Relaxed structures: C6H10N4O

Hydrostatic pressure was applied to C6H10N4O. The atoms and the lattice relaxed at each pressure.

C6H10N4O (P-1), relaxed in HSE06+D3 (VASP):
{"group": "P-1", "cell": {"a": 7.07, "b": 8.18, "c": 8.4, "alpha": 72.86, "beta": 65.17, "gamma": 77.68}, "sites": [["C", "2i", 0.0415, 0.184, 0.1131], ["C", "2i", 0.0626, 0.3098, 0.1913], ["C", "2i", 0.0941, 0.5575, 0.7568], ["C", "2i", 0.2549, 0.3064, 0.2022], ["C", "2i", 0.3174, 0.6863, 0.2689], ["C", "2i", 0.4052, 0.8744, 0.4047], ["H", "2i", 0.1489, 0.7098, 0.3405], ["H", "2i", 0.1528, 0.911, 0.9513], ["H", "2i", 0.2415, 0.8905, 0.4944], ["H", "2i", 0.2715, 0.742, 0.8462], ["H", "2i", 0.3416, 0.9449, 0.1722], ["H", "2i", 0.3502, 0.6615, 0.1393], ["H", "2i", 0.3823, 0.5775, 0.3479], ["H", "2i", 0.4294, 0.1695, 0.8493], ["H", "2i", 0.4759, 0.9922, 0.3698], ["H", "2i", 0.4885, 0.7662, 0.4685], ["N", "2i", 0.1412, 0.822, 0.8939], ["N", "2i", 0.2249, 0.4474, 0.7143], ["N", "2i", 0.4159, 0.3, 0.2116], ["N", "2i", 0.4159, 0.8407, 0.238], ["O", "2i", 0.197, 0.0764, 0.0518]]}

C6H10N4O (P-1), relaxed in rVV10 (our DFT code):
{"group": "P-1", "cell": {"a": 7.142, "b": 8.11, "c": 8.37, "alpha": 71.96, "beta": 65.18, "gamma": 76.9}, "sites": [["C", "2i", 0.0407, 0.1872, 0.1106], ["C", "2i", 0.0613, 0.3146, 0.1895], ["C", "2i", 0.0968, 0.5513, 0.7573], ["C", "2i", 0.2532, 0.3098, 0.2004], ["C", "2i", 0.3198, 0.6822, 0.2728], ["C", "2i", 0.3997, 0.8731, 0.4154], ["H", "2i", 0.1512, 0.7087, 0.3401], ["H", "2i", 0.1537, 0.9087, 0.9539], ["H", "2i", 0.2354, 0.8848, 0.5043], ["H", "2i", 0.2734, 0.7358, 0.8488], ["H", "2i", 0.3458, 0.9469, 0.1734], ["H", "2i", 0.3584, 0.658, 0.1404], ["H", "2i", 0.3808, 0.5704, 0.3568], ["H", "2i", 0.4261, 0.1739, 0.8402], ["H", "2i", 0.4634, 0.9956, 0.3809], ["H", "2i", 0.486, 0.7641, 0.4806], ["N", "2i", 0.1422, 0.817, 0.8976], ["N", "2i", 0.2304, 0.4403, 0.7135], ["N", "2i", 0.4147, 0.3017, 0.2096], ["N", "2i", 0.4175, 0.8392, 0.2438], ["O", "2i", 0.1967, 0.0766, 0.0491]]}

C6H10N4O (P-1), relaxed in r2SCAN+D3(BJ) (our DFT code):
{"group": "P-1", "cell": {"a": 7.152, "b": 8.043, "c": 8.428, "alpha": 70.97, "beta": 65.58, "gamma": 75.74}, "sites": [["C", "2i", 0.0427, 0.1846, 0.1087], ["C", "2i", 0.0621, 0.3125, 0.1859], ["C", "2i", 0.0977, 0.5538, 0.7612], ["C", "2i", 0.2546, 0.3094, 0.1925], ["C", "2i", 0.3119, 0.6857, 0.2781], ["C", "2i", 0.4003, 0.8723, 0.4135], ["H", "2i", 0.146, 0.7218, 0.3411], ["H", "2i", 0.1525, 0.9082, 0.953], ["H", "2i", 0.237, 0.9002, 0.4927], ["H", "2i", 0.2685, 0.7337, 0.8521], ["H", "2i", 0.3476, 0.6599, 0.1493], ["H", "2i", 0.3552, 0.9471, 0.1698], ["H", "2i", 0.367, 0.5701, 0.3655], ["H", "2i", 0.4267, 0.1884, 0.8294], ["H", "2i", 0.472, 0.7563, 0.4883], ["H", "2i", 0.4773, 0.9873, 0.3768], ["N", "2i", 0.1399, 0.818, 0.8976], ["N", "2i", 0.2334, 0.4435, 0.7181], ["N", "2i", 0.4162, 0.3025, 0.1982], ["N", "2i", 0.4187, 0.8363, 0.246], ["O", "2i", 0.1974, 0.0745, 0.0486]]}

C6H10N4O (P-1), at 1 GPa, relaxed in HSE06+D3 (VASP):
{"group": "P-1", "cell": {"a": 7.172, "b": 7.206, "c": 7.792, "alpha": 78.43, "beta": 84.92, "gamma": 69.21}, "sites": [["C", "2i", 0.1192, 0.8679, 0.7805], ["C", "2i", 0.2056, 0.7767, 0.6319], ["C", "2i", 0.2158, 0.5786, 0.6396], ["C", "2i", 0.2737, 0.4307, 0.2602], ["C", "2i", 0.2764, 0.8761, 0.482], ["C", "2i", 0.4495, 0.2496, 0.0247], ["H", "2i", 0.046, 0.1152, 0.8927], ["H", "2i", 0.1255, 0.5137, 0.305], ["H", "2i", 0.1558, 0.3015, 0.1047], ["H", "2i", 0.1649, 0.1386, 0.69], ["H", "2i", 0.1954, 0.5092, 0.0021], ["H", "2i", 0.3389, 0.2934, 0.3544], ["H", "2i", 0.3671, 0.5237, 0.2437], ["H", "2i", 0.4303, 0.2235, 0.8959], ["H", "2i", 0.4433, 0.6736, 0.9843], ["H", "2i", 0.4991, 0.8908, 0.8819], ["N", "2i", 0.1073, 0.0549, 0.7845], ["N", "2i", 0.2212, 0.4132, 0.6528], ["N", "2i", 0.2574, 0.3765, 0.0908], ["N", "2i", 0.335, 0.9582, 0.357], ["O", "2i", 0.0562, 0.7667, 0.912]]}

C6H10N4O (P-1), at 1 GPa, relaxed in rVV10 (our DFT code):
{"group": "P-1", "cell": {"a": 7.068, "b": 7.26, "c": 7.784, "alpha": 78.45, "beta": 84.38, "gamma": 69.22}, "sites": [["C", "2i", 0.12, 0.8711, 0.7762], ["C", "2i", 0.2067, 0.7801, 0.625], ["C", "2i", 0.2185, 0.5817, 0.6338], ["C", "2i", 0.2783, 0.4282, 0.2606], ["C", "2i", 0.2784, 0.8799, 0.4737], ["C", "2i", 0.4581, 0.2478, 0.0176], ["H", "2i", 0.0459, 0.1183, 0.8907], ["H", "2i", 0.1272, 0.5146, 0.3051], ["H", "2i", 0.1568, 0.3006, 0.1026], ["H", "2i", 0.1669, 0.1426, 0.6838], ["H", "2i", 0.1989, 0.5092, 0.999], ["H", "2i", 0.3403, 0.2897, 0.3542], ["H", "2i", 0.3782, 0.5166, 0.2453], ["H", "2i", 0.4312, 0.6765, 0.9916], ["H", "2i", 0.4365, 0.2241, 0.8876], ["H", "2i", 0.4907, 0.8931, 0.89], ["N", "2i", 0.1069, 0.0592, 0.7796], ["N", "2i", 0.2247, 0.4155, 0.649], ["N", "2i", 0.2614, 0.3758, 0.0877], ["N", "2i", 0.3377, 0.9641, 0.3476], ["O", "2i", 0.0577, 0.7692, 0.9113]]}

C6H10N4O (P-1), at 1 GPa, relaxed in r2SCAN+D3(BJ) (our DFT code):
{"group": "P-1", "cell": {"a": 7.152, "b": 7.235, "c": 7.688, "alpha": 77.8, "beta": 85.37, "gamma": 68.93}, "sites": [["C", "2i", 0.1168, 0.8701, 0.7786], ["C", "2i", 0.2037, 0.7793, 0.6285], ["C", "2i", 0.215, 0.5812, 0.6385], ["C", "2i", 0.2742, 0.8796, 0.4769], ["C", "2i", 0.2776, 0.4286, 0.2622], ["C", "2i", 0.4585, 0.2474, 0.0258], ["H", "2i", 0.0443, 0.1178, 0.8891], ["H", "2i", 0.128, 0.5112, 0.3049], ["H", "2i", 0.1618, 0.1403, 0.683], ["H", "2i", 0.1646, 0.2933, 0.107], ["H", "2i", 0.1974, 0.5038, 0.9988], ["H", "2i", 0.3445, 0.2918, 0.3596], ["H", "2i", 0.3701, 0.5222, 0.2441], ["H", "2i", 0.4378, 0.6719, 0.9838], ["H", "2i", 0.4396, 0.2204, 0.8959], ["H", "2i", 0.4868, 0.8923, 0.8776], ["N", "2i", 0.1035, 0.058, 0.7796], ["N", "2i", 0.221, 0.4156, 0.6548], ["N", "2i", 0.2628, 0.372, 0.0908], ["N", "2i", 0.3317, 0.9645, 0.3509], ["O", "2i", 0.0558, 0.7685, 0.9124]]}
